Relaxed structures: TaW2N3

Biaxial strain was applied to TaW2N3 in the (100) plane. Positive strain is tensile. Indices refer to the conventional cell of the ordered crystal (Amm2). On the hexagonal axes of the simpler crystal in which Ta and W aren't told apart, (100) is of the type {0001}. The atoms and the rest of the lattice relaxed, so that the only stress is the imposed one.

TaW2N3 (Amm2), -1.5% biaxial strain in the (100) plane, relaxed in PBEsol (VASP):
{"group": "Amm2", "cell": {"a": 2.9, "b": 2.83, "c": 14.71}, "sites": [["N", "2a", 0, 0, 0.1125], ["N", "2a", 0, 0, 0.4434], ["N", "2a", 0, 0, 0.778], ["Ta", "2b", 0.5, 0, 0.0001], ["W", "2b", 0.5, 0, 0.3312], ["W", "2b", 0.5, 0, 0.6681]]}

TaW2N3 (Amm2), +1.5% biaxial strain in the (100) plane, relaxed in PBEsol (VASP):
{"group": "Amm2", "cell": {"a": 2.847, "b": 2.916, "c": 15.158}, "sites": [["N", "2a", 0, 0, 0.2222], ["N", "2a", 0, 0, 0.5562], ["N", "2a", 0, 0, 0.8877], ["Ta", "2b", 0.5, 0, 0.9999], ["W", "2b", 0.5, 0, 0.3323], ["W", "2b", 0.5, 0, 0.6683]]}

TaW2N3 (Amm2), +3% biaxial strain in the (100) plane, relaxed in PBEsol (VASP):
{"group": "Amm2", "cell": {"a": 2.82, "b": 2.959, "c": 15.382}, "sites": [["N", "2a", 0, 0, 0.2223], ["N", "2a", 0, 0, 0.5561], ["N", "2a", 0, 0, 0.8879], ["Ta", "2b", 0.5, 0, 0.9999], ["W", "2b", 0.5, 0, 0.3326], ["W", "2b", 0.5, 0, 0.6679]]}

TaW2N3 (Amm2), +3% biaxial strain in the (100) plane, other dimensions held, relaxed in PBEsol (VASP):
{"group": "Amm2", "cell": {"a": 2.874, "b": 2.959, "c": 15.382}, "sites": [["N", "2a", 0, 0, 0.2223], ["N", "2a", 0, 0, 0.556], ["N", "2a", 0, 0, 0.8878], ["Ta", "2b", 0.5, 0, 0.9999], ["W", "2b", 0.5, 0, 0.3323], ["W", "2b", 0.5, 0, 0.6684]]}
